Crystal record: Ba4AsTe2I (I4/mmm)

Ba4AsTe2I was built from Ba4SbTe2Cl (I4/mmm) by replacing Cl by I, then replacing Sb by As.

How was it computed?
VASP relaxed the cell in r2SCAN, with PBE PAW potentials (As, Te, I, Ba_sv_GW), a 520 eV cutoff, Gaussian smearing of 0.02 eV. That geometry also served for G0W0@r2SCAN (VASP).

Computing times, on virtual CPUs of a shared Intel Xeon server
Method | k-points | One run
r2SCAN (VASP) | 5×5×5 | not given
r2SCAN (GPAW) | 5×5×5 | 5.7 min on 4 CPUs
LAK (VASP) | 5×5×5 | not given
mBEEF (VASP) | 5×5×5 | not given
M06-SX (VASP) | 3×3×3 | not given
HSE06 (VASP) | 3×3×3 | not given
G0W0@r2SCAN (VASP) | 3×3×3 | not given
evGW@r2SCAN (VASP) | 2×2×2 | not given
One run is the wall time to compute the 8-atom cell from scratch, at fixed geometry with those k-points, plus any analysis of its bands, orbitals and charges, which differs between methods. Semilocal runs correct the energies, forces and stresses of M06-SX (VASP) and HSE06 (VASP) for a coarse k-mesh, and a single run's time leaves them out.

The G0W0@r2SCAN gap is rough, as its basis and k-mesh aren't fully converged. Spin-orbit coupling is left out of the properties listed below, though the crystal holds I and Te. The formation energy's elemental references include the I2 molecule.

Where are the atoms?
The crystal is tetragonal (I4/mmm). Its primitive cell in JSON:
{"lattice_angstrom": [[-3.4887, 3.4887, 7.0655], [3.4887, -3.4887, 7.0655], [3.4887, 3.4887, -7.0655]], "species": ["I", "As", "Te", "Te", "Ba", "Ba", "Ba", "Ba"], "fractional": [[0.5, 0.5, 0.0], [0.0, 0.0, 0.0], [0.75, 0.25, 0.5], [0.25, 0.75, 0.5], [0.5, 0.0, 0.5], [0.0, 0.5, 0.5], [0.2249, 0.2249, 0.0], [0.7751, 0.7751, 0.0]]}

What does the calculation predict?
Method | Band gap (eV) | Formation energy (eV/atom) | Volume per atom (Å³) | Bulk modulus (GPa)
r2SCAN | 1.04 | −1.937 | 43.00 | 29
G0W0@r2SCAN | 1.65 | n/a | n/a | n/a

In r2SCAN the gap is indirect; the valence edge is mainly As p; the conduction edge is mainly Ba d. evGW@r2SCAN tends to overestimate gaps. The self-consistent evGW@r2SCAN in the program VASP gives a band gap of 1.89 eV. PBEsol in the program GPAW disagrees on the band gap, giving 0.59 eV.

What is known of its stability?
At 0 K, PBEsol in the program GPAW finds no imaginary vibration at the zone centre.